Relaxed structures: TaWN

Films of TaWN with (100) faces were cut to different thicknesses. Each has the bulk's composition, and bare surfaces. Indices refer to the conventional cell of the ordered crystal (P4/nmm). The in-plane lattice was held at the bulk's, and all atoms relaxed.

The (100) surface of TaWN (P4/nmm), 4.6 Å film, relaxed in r2SCAN:
9
Lattice="3.0806 0 0 0 7.8535 0 0 0 16.0712" pbc="T T F"
N 1.54 6.85 6.493
Ta 1.54 0.975 6.593
W 1.54 4.821 6.689
N 0 1.113 8.036
W 0 3.234 8.036
Ta 0 6.797 8.036
W 1.54 4.821 9.382
Ta 1.54 0.975 9.478
N 1.54 6.85 9.578

The (100) surface of TaWN (P4/nmm), 4.6 Å film, relaxed in PBEsol:
9
Lattice="3.0716 0 0 0 7.7945 0 0 0 16.0712" pbc="T T F"
N 1.536 6.79 6.498
Ta 1.536 0.993 6.603
W 1.536 4.781 6.716
N 0 1.092 8.036
W 0 3.168 8.036
Ta 0 6.774 8.036
W 1.536 4.781 9.356
Ta 1.536 0.993 9.469
N 1.536 6.79 9.573

The (100) surface of TaWN (P4/nmm), 4.6 Å film, relaxed in r2SCAN+SOC:
9
Lattice="3.0791 0 0 0 7.8576 0 0 0 16.0712" pbc="T T F"
N 1.54 6.856 6.493
Ta 1.54 0.98 6.595
W 1.54 4.827 6.689
N 0 1.105 8.036
W 0 3.228 8.036
Ta 0 6.797 8.036
W 1.54 4.827 9.382
Ta 1.54 0.98 9.476
N 1.54 6.856 9.578

The (100) surface of TaWN (P4/nmm), 6.1 Å film, relaxed in r2SCAN:
12
Lattice="3.0806 0 0 0 7.8535 0 0 0 17.6068" pbc="T T F"
N 1.54 6.827 6.503
Ta 1.54 0.96 6.627
W 1.54 4.755 6.612
W 0 3.168 7.947
N 0 0.943 8.047
Ta 0 6.558 8.027
Ta 1.54 1.295 9.58
N 1.54 6.911 9.559
W 1.54 4.685 9.66
W 0 3.099 10.995
Ta 0 6.893 10.98
N 0 1.026 11.104

The (100) surface of TaWN (P4/nmm), 6.1 Å film, relaxed in PBEsol:
12
Lattice="3.0716 0 0 0 7.7945 0 0 0 17.6068" pbc="T T F"
N 1.536 6.748 6.487
Ta 1.536 0.955 6.642
W 1.536 4.715 6.601
N 0 0.953 8.043
W 0 3.135 7.971
Ta 0 6.544 8.03
Ta 1.536 1.25 9.577
W 1.536 4.659 9.636
N 1.536 6.842 9.563
W 0 3.079 11.006
Ta 0 6.84 10.965
N 0 1.046 11.12

The (100) surface of TaWN (P4/nmm), 6.1 Å film, relaxed in r2SCAN+SOC:
12
Lattice="3.0791 0 0 0 7.8576 0 0 0 17.6068" pbc="T T F"
N 1.54 6.832 6.507
Ta 1.54 0.966 6.626
W 1.54 4.761 6.611
N 0 0.938 8.048
W 0 3.164 7.951
Ta 0 6.563 8.028
Ta 1.54 1.295 9.579
N 1.54 6.919 9.558
W 1.54 4.694 9.655
W 0 3.097 10.996
Ta 0 6.892 10.981
N 0 1.026 11.1

The (100) surface of TaWN (P4/nmm), 7.7 Å film, relaxed in r2SCAN:
15
Lattice="3.0806 0 0 0 7.8535 0 0 0 19.1424" pbc="T T F"
N 1.54 6.856 6.502
Ta 1.54 0.982 6.601
W 1.54 4.807 6.575
W 0 3.214 7.947
Ta 0 6.62 8.04
N 0 1.002 8.074
Ta 1.54 1.382 9.571
W 1.54 4.726 9.571
N 1.54 6.924 9.571
N 0 1.002 11.069
Ta 0 6.62 11.103
W 0 3.214 11.195
Ta 1.54 0.982 12.542
W 1.54 4.807 12.567
N 1.54 6.856 12.641

The (100) surface of TaWN (P4/nmm), 7.7 Å film, relaxed in PBEsol:
15
Lattice="3.0716 0 0 0 7.7945 0 0 0 19.1424" pbc="T T F"
N 1.536 6.771 6.48
Ta 1.536 0.962 6.616
W 1.536 4.762 6.573
W 0 3.191 7.962
Ta 0 6.608 8.045
N 0 1.016 8.069
Ta 1.536 1.348 9.571
W 1.536 4.704 9.571
N 1.536 6.873 9.571
N 0 1.016 11.074
Ta 0 6.608 11.097
W 0 3.191 11.18
Ta 1.536 0.962 12.527
W 1.536 4.762 12.569
N 1.536 6.771 12.663

The (100) surface of TaWN (P4/nmm), 7.7 Å film, relaxed in r2SCAN+SOC:
15
Lattice="3.0791 0 0 0 7.8576 0 0 0 19.1424" pbc="T T F"
N 1.54 6.86 6.506
Ta 1.54 0.985 6.603
W 1.54 4.813 6.573
W 0 3.212 7.947
Ta 0 6.622 8.042
N 0 0.999 8.076
Ta 1.54 1.385 9.571
W 1.54 4.728 9.571
N 1.54 6.934 9.571
N 0 0.999 11.066
Ta 0 6.622 11.101
W 0 3.212 11.195
Ta 1.54 0.985 12.539
W 1.54 4.813 12.57
N 1.54 6.86 12.637

The (100) surface of TaWN (P4/nmm), 9.2 Å film, relaxed in r2SCAN:
18
Lattice="3.0806 0 0 0 7.8535 0 0 0 20.678" pbc="T T F"
N 1.54 6.865 6.507
W 1.54 4.791 6.577
Ta 1.54 1.003 6.669
W 0 3.166 7.929
Ta 0 6.57 7.999
N 0 0.935 8.084
Ta 1.54 1.326 9.584
W 1.54 4.694 9.566
N 1.54 6.89 9.587
N 0 0.964 11.091
W 0 3.16 11.112
Ta 0 6.527 11.094
N 1.54 6.918 12.594
Ta 1.54 1.283 12.679
W 1.54 4.687 12.749
Ta 0 6.85 14.009
W 0 3.062 14.101
N 0 0.988 14.171

The (100) surface of TaWN (P4/nmm), 9.2 Å film, relaxed in PBEsol:
18
Lattice="3.0716 0 0 0 7.7945 0 0 0 20.678" pbc="T T F"
N 1.536 6.762 6.484
W 1.536 4.74 6.571
Ta 1.536 0.962 6.674
W 0 3.136 7.951
Ta 0 6.56 8.016
N 0 0.952 8.083
Ta 1.536 1.295 9.592
W 1.536 4.662 9.56
N 1.536 6.834 9.592
N 0 0.961 11.086
W 0 3.133 11.118
Ta 0 6.5 11.086
N 1.536 6.843 12.595
Ta 1.536 1.235 12.662
W 1.536 4.659 12.727
Ta 0 6.832 14.004
W 0 3.055 14.107
N 0 1.033 14.194

The (100) surface of TaWN (P4/nmm), 9.2 Å film, relaxed in r2SCAN+SOC:
18
Lattice="3.0791 0 0 0 7.8576 0 0 0 20.678" pbc="T T F"
N 1.54 6.863 6.512
W 1.54 4.793 6.575
Ta 1.54 1.001 6.669
W 0 3.162 7.93
Ta 0 6.569 8.003
N 0 0.931 8.085
Ta 1.54 1.326 9.583
W 1.54 4.696 9.566
N 1.54 6.895 9.587
N 0 0.963 11.091
W 0 3.162 11.112
Ta 0 6.531 11.095
N 1.54 6.926 12.593
Ta 1.54 1.289 12.675
W 1.54 4.696 12.748
Ta 0 6.857 14.009
W 0 3.064 14.103
N 0 0.994 14.166
